Relaxed structures: ZrIrPdAl

One point defect at a time was put into ZrIrPdAl: Al vacancy; Zr-on-Pd antisite. The perfect cell has 32 atoms. Its lattice was held, and the atoms relaxed.

ZrIrPdAl (F-43m), relaxed in r2SCAN-L (VASP):
{"group": "F-43m", "cell": {"a": 6.395}, "sites": [["Al", "4b", 0, 0, 0.5], ["Ir", "4d", 0.25, 0.25, 0.75], ["Pd", "4c", 0.25, 0.25, 0.25], ["Zr", "4a", 0, 0, 0]]}

A neutral Al vacancy in ZrIrPdAl (F-43m), 32-atom cell, relaxed in r2SCAN (VASP):
{"group": "F-43m", "cell": {"a": 12.753}, "sites": [["Al", "4c", 0.25, 0.25, 0.25], ["Al", "24f", 0, 0, 0.2505], ["Ir", "16e", 0.1207, 0.1207, 0.6207], ["Ir", "16e", 0.1255, 0.1255, 0.1255], ["Pd", "16e", 0.1226, 0.1226, 0.8774], ["Pd", "16e", 0.1291, 0.1291, 0.3709], ["Zr", "4a", 0, 0, 0], ["Zr", "4b", 0, 0, 0.5], ["Zr", "24g", 0.0054, 0.25, 0.75]]}

A neutral Al vacancy in ZrIrPdAl (F-43m), 32-atom cell, relaxed in PBEsol (GPAW):
{"group": "F-43m", "cell": {"a": 12.682}, "sites": [["Al", "4c", 0.25, 0.25, 0.25], ["Al", "24f", 0, 0, 0.2506], ["Ir", "16e", 0.1212, 0.1212, 0.6212], ["Ir", "16e", 0.1254, 0.1254, 0.1254], ["Pd", "16e", 0.1233, 0.1233, 0.8767], ["Pd", "16e", 0.129, 0.129, 0.371], ["Zr", "4a", 0, 0, 0], ["Zr", "4b", 0, 0, 0.5], ["Zr", "24g", 0.0053, 0.25, 0.75]]}

A neutral Al vacancy in ZrIrPdAl (F-43m), 32-atom cell, relaxed in r2SCAN-L (VASP):
{"group": "F-43m", "cell": {"a": 12.791}, "sites": [["Al", "4c", 0.25, 0.25, 0.25], ["Al", "24f", 0, 0, 0.2503], ["Ir", "16e", 0.121, 0.121, 0.621], ["Ir", "16e", 0.1254, 0.1254, 0.1254], ["Pd", "16e", 0.1232, 0.1232, 0.8768], ["Pd", "16e", 0.129, 0.129, 0.371], ["Zr", "4a", 0, 0, 0], ["Zr", "4b", 0, 0, 0.5], ["Zr", "24g", 0.005, 0.25, 0.75]]}

A neutral Zr-on-Pd antisite in ZrIrPdAl (F-43m), 32-atom cell, relaxed in r2SCAN (VASP):
{"group": "F-43m", "cell": {"a": 12.753}, "sites": [["Al", "16e", 0.1247, 0.1247, 0.3753], ["Al", "16e", 0.1285, 0.1285, 0.8715], ["Ir", "4c", 0.25, 0.25, 0.25], ["Ir", "4d", 0.25, 0.25, 0.75], ["Ir", "24f", 0, 0, 0.2505], ["Pd", "4b", 0, 0, 0.5], ["Pd", "24g", 0.005, 0.25, 0.75], ["Zr", "4a", 0, 0, 0], ["Zr", "16e", 0.1241, 0.1241, 0.6241], ["Zr", "16e", 0.1274, 0.1274, 0.1274]]}

A neutral Zr-on-Pd antisite in ZrIrPdAl (F-43m), 32-atom cell, relaxed in PBEsol (GPAW):
{"group": "F-43m", "cell": {"a": 12.682}, "sites": [["Al", "16e", 0.1249, 0.1249, 0.3751], ["Al", "16e", 0.1283, 0.1283, 0.8717], ["Ir", "4c", 0.25, 0.25, 0.25], ["Ir", "4d", 0.25, 0.25, 0.75], ["Ir", "24f", 0, 0, 0.2507], ["Pd", "4b", 0, 0, 0.5], ["Pd", "24g", 0.0042, 0.25, 0.75], ["Zr", "4a", 0, 0, 0], ["Zr", "16e", 0.1242, 0.1242, 0.6242], ["Zr", "16e", 0.1269, 0.1269, 0.1269]]}

A neutral Zr-on-Pd antisite in ZrIrPdAl (F-43m), 32-atom cell, relaxed in r2SCAN-L (VASP):
{"group": "F-43m", "cell": {"a": 12.791}, "sites": [["Al", "16e", 0.1247, 0.1247, 0.3753], ["Al", "16e", 0.1282, 0.1282, 0.8718], ["Ir", "4c", 0.25, 0.25, 0.25], ["Ir", "4d", 0.25, 0.25, 0.75], ["Ir", "24f", 0, 0, 0.2506], ["Pd", "4b", 0, 0, 0.5], ["Pd", "24g", 0.0049, 0.25, 0.75], ["Zr", "4a", 0, 0, 0], ["Zr", "16e", 0.1241, 0.1241, 0.6241], ["Zr", "16e", 0.1274, 0.1274, 0.1274]]}
